Relaxed structures: ZnHg4SeTe4

In ZnHg4SeTe4, every Hg atom was replaced by Be, Mg or Pb. Each began in the structure of ZnHg4SeTe4, and the atoms and the lattice relaxed within its symmetry.

ZnBe4SeTe4 (Imm2), relaxed in PBEsol (VASP):
{"group": "Imm2", "cell": {"a": 3.965, "b": 3.966, "c": 28.133}, "sites": [["Be", "2b", 0, 0.5, 0.0111], ["Be", "2b", 0, 0.5, 0.1952], ["Be", "2b", 0, 0.5, 0.5955], ["Be", "2b", 0, 0.5, 0.7951], ["Se", "2a", 0, 0, 0.5534], ["Te", "2a", 0, 0, 0.1454], ["Te", "2a", 0, 0, 0.3444], ["Te", "2a", 0, 0, 0.7451], ["Te", "2a", 0, 0, 0.9617], ["Zn", "2b", 0, 0.5, 0.4031]]}

ZnMg4SeTe4 (Imm2), relaxed in PBEsol (VASP):
{"group": "Imm2", "cell": {"a": 4.425, "b": 4.428, "c": 31.366}, "sites": [["Mg", "2a", 0, 0, 0.1962], ["Mg", "2a", 0, 0, 0.4087], ["Mg", "2a", 0, 0, 0.8027], ["Mg", "2a", 0, 0, 0.9964], ["Se", "2b", 0, 0.5, 0.9526], ["Te", "2b", 0, 0.5, 0.1428], ["Te", "2b", 0, 0.5, 0.3558], ["Te", "2b", 0, 0.5, 0.5495], ["Te", "2b", 0, 0.5, 0.7494], ["Zn", "2a", 0, 0, 0.596]]}

ZnPb4SeTe4 (Imm2), unstable to distortion according to a learned potential, relaxed in PBEsol (VASP):
{"group": "Imm2", "cell": {"a": 4.652, "b": 4.667, "c": 37.126}, "sites": [["Pb", "2b", 0, 0.5, 0.2008], ["Pb", "2b", 0, 0.5, 0.5903], ["Pb", "2b", 0, 0.5, 0.8108], ["Pb", "2b", 0, 0.5, 0.9951], ["Se", "2a", 0, 0, 0.5429], ["Te", "2a", 0, 0, 0.1458], ["Te", "2a", 0, 0, 0.3665], ["Te", "2a", 0, 0, 0.7558], ["Te", "2a", 0, 0, 0.9393], ["Zn", "2b", 0, 0.5, 0.4029]]}

ZnPb4SeTe4 (Imm2), held on the lattice of ZnHg4SeTe4, relaxed in r2SCAN (VASP):
{"group": "Imm2", "cell": {"a": 4.528, "b": 4.53, "c": 32.071}, "sites": [["Pb", "2b", 0, 0.5, 0.2008], ["Pb", "2b", 0, 0.5, 0.5874], ["Pb", "2b", 0, 0.5, 0.813], ["Pb", "2b", 0, 0.5, 0.9948], ["Se", "2a", 0, 0, 0.5407], ["Te", "2a", 0, 0, 0.1443], ["Te", "2a", 0, 0, 0.3699], ["Te", "2a", 0, 0, 0.7572], ["Te", "2a", 0, 0, 0.938], ["Zn", "2b", 0, 0.5, 0.4039]]}

ZnPb4SeTe4 (Imm2), held on the lattice of ZnHg4SeTe4, relaxed in PBEsol (VASP):
{"group": "Imm2", "cell": {"a": 4.493, "b": 4.495, "c": 31.756}, "sites": [["Pb", "2a", 0, 0, 0.2011], ["Pb", "2a", 0, 0, 0.587], ["Pb", "2a", 0, 0, 0.8134], ["Pb", "2a", 0, 0, 0.9946], ["Se", "2b", 0, 0.5, 0.54], ["Te", "2b", 0, 0.5, 0.1442], ["Te", "2b", 0, 0.5, 0.3702], ["Te", "2b", 0, 0.5, 0.7577], ["Te", "2b", 0, 0.5, 0.9379], ["Zn", "2a", 0, 0, 0.4039]]}
